Monoclinic Hf2ZrSnSe4S4 from first principles

Hf2ZrSnSe4S4 was built from Hf2ZrTiSe8 (C2/m; itself made from HfSe2 by substitution) by replacing Ti by Sn, then replacing 50% of the Se by S in an ordered pattern.

We optimised the atoms and lattice with plane-wave r2SCAN+rVV10 in our DFT code, keeping the symmetry. We then ran SOGGA (VASP) and rev-vdW-DF2 (VASP) on the result. For comparison we relaxed it with rVV10 (our DFT code).

Computing times, on virtual CPUs of a shared AMD EPYC server
Method | k-points | One run
r2SCAN+rVV10 (our DFT code) | 5×5×5 | 62 s on 2 CPUs
rVV10 (our DFT code) | 5×5×5 | 79 s on 1 CPU
SOGGA (VASP) | 5×5×5 | not given
rev-vdW-DF2 (VASP) | 5×5×5 | not given
r2SCAN (VASP) | 5×5×5 | not given
HSE06 (our DFT code) | 5×5×5 | 58 s on 8 CPUs
One run is the wall time to compute the 12-atom cell from scratch, at fixed geometry with those k-points, plus any analysis of its bands, orbitals and charges, which differs between methods.

The formation energy's elemental references include the S8 molecule. SOGGA is a GGA for solids, which keeps the gradient expansion to second order. The density of states is a broadened average over interpolated bands, and can be 20% or more from the value at the Fermi level itself.

Property | Method and value
Formation energy (eV/atom) | r2SCAN+rVV10 gives −1.363, rVV10 gives −1.170
Volume per atom (Å³) | r2SCAN+rVV10 gives 24.30, rVV10 gives 24.81
Bulk modulus (GPa) | rVV10 gives 36
Density of states within 0.4 eV of E_F (states/eV per atom) | r2SCAN+rVV10 gives 0.15, rVV10 gives 0.23, SOGGA gives 0.20, rev-vdW-DF2 gives 0.20
Shear modulus (GPa) | rVV10 gives 19

It has no band gap in r2SCAN+rVV10, and the states at the Fermi level are mainly Se p and S p.

At 0 K, r2SCAN+rVV10 finds no imaginary vibration at the zone centre. Its r2SCAN+rVV10 energy of mixing from Hf2ZrSnSe8 and Hf2ZrSnS8 in the C2/m structure is +10 meV/atom.

{"space_group": "C2/m (No. 12)", "abc_angstrom": [12.133, 7.481, 8.79], "angles": [90, 133.05, 90], "sites": [["Sn", "2b", 0, 0.5, 0], ["Se", "4i", 0.2023, 0, 0.6692], ["S", "8j", 0.4703, 0.252, 0.1737], ["Se", "4i", 0.2987, 0, 0.3353], ["Zr", "2a", 0, 0, 0], ["Hf", "4f", 0.25, 0.25, 0.5]]}